Relaxed structures: GeSiO4

Hydrostatic pressure was applied to GeSiO4. The atoms and the lattice relaxed at each pressure.

GeSiO4 (Cmmm), relaxed in WC (GPAW):
{"group": "Cmmm", "cell": {"a": 6.084, "b": 6.141, "c": 2.795}, "sites": [["Ge", "2c", 0, 0.5, 0.5], ["O", "4g", 0.2033, 0.5, 0], ["O", "4j", 0, 0.186, 0.5], ["Si", "2a", 0, 0, 0]]}

GeSiO4 (Cmmm), at 4 GPa, relaxed in r2SCAN (VASP):
{"group": "Cmmm", "cell": {"a": 6.015, "b": 6.077, "c": 2.768}, "sites": [["Ge", "2c", 0, 0.5, 0.5], ["O", "4g", 0.2039, 0.5, 0], ["O", "4j", 0, 0.1867, 0.5], ["Si", "2a", 0, 0, 0]]}

GeSiO4 (Cmmm), at 4 GPa, relaxed in PBEsol (VASP):
{"group": "Cmmm", "cell": {"a": 6.028, "b": 6.091, "c": 2.777}, "sites": [["Ge", "2c", 0, 0.5, 0.5], ["O", "4g", 0.2036, 0.5, 0], ["O", "4j", 0, 0.1865, 0.5], ["Si", "2a", 0, 0, 0]]}

GeSiO4 (Cmmm), at 4 GPa, relaxed in WC (GPAW):
{"group": "Cmmm", "cell": {"a": 6.049, "b": 6.104, "c": 2.788}, "sites": [["Ge", "2c", 0, 0.5, 0.5], ["O", "4g", 0.2038, 0.5, 0], ["O", "4j", 0, 0.1865, 0.5], ["Si", "2a", 0, 0, 0]]}

GeSiO4 (Cmmm), at 8 GPa, relaxed in r2SCAN (VASP):
{"group": "Cmmm", "cell": {"a": 5.985, "b": 6.044, "c": 2.76}, "sites": [["Ge", "2c", 0, 0.5, 0.5], ["O", "4g", 0.2043, 0.5, 0], ["O", "4j", 0, 0.1871, 0.5], ["Si", "2a", 0, 0, 0]]}

GeSiO4 (Cmmm), at 8 GPa, relaxed in PBEsol (VASP):
{"group": "Cmmm", "cell": {"a": 5.996, "b": 6.055, "c": 2.769}, "sites": [["Ge", "2c", 0, 0.5, 0.5], ["O", "4g", 0.2041, 0.5, 0], ["O", "4j", 0, 0.187, 0.5], ["Si", "2a", 0, 0, 0]]}

GeSiO4 (Cmmm), at 8 GPa, relaxed in WC (GPAW):
{"group": "Cmmm", "cell": {"a": 6.018, "b": 6.07, "c": 2.78}, "sites": [["Ge", "2c", 0, 0.5, 0.5], ["O", "4g", 0.2042, 0.5, 0], ["O", "4j", 0, 0.187, 0.5], ["Si", "2a", 0, 0, 0]]}

GeSiO4 (Cmmm), at 16 GPa, relaxed in r2SCAN (VASP):
{"group": "Cmmm", "cell": {"a": 5.932, "b": 5.987, "c": 2.746}, "sites": [["Ge", "2c", 0, 0.5, 0.5], ["O", "4g", 0.2049, 0.5, 0], ["O", "4j", 0, 0.1878, 0.5], ["Si", "2a", 0, 0, 0]]}

GeSiO4 (Cmmm), at 16 GPa, relaxed in PBEsol (VASP):
{"group": "Cmmm", "cell": {"a": 5.94, "b": 5.994, "c": 2.754}, "sites": [["Ge", "2c", 0, 0.5, 0.5], ["O", "4g", 0.2047, 0.5, 0], ["O", "4j", 0, 0.1877, 0.5], ["Si", "2a", 0, 0, 0]]}

GeSiO4 (Cmmm), at 16 GPa, relaxed in WC (GPAW):
{"group": "Cmmm", "cell": {"a": 5.962, "b": 6.01, "c": 2.765}, "sites": [["Ge", "2c", 0, 0.5, 0.5], ["O", "4g", 0.2049, 0.5, 0], ["O", "4j", 0, 0.1877, 0.5], ["Si", "2a", 0, 0, 0]]}
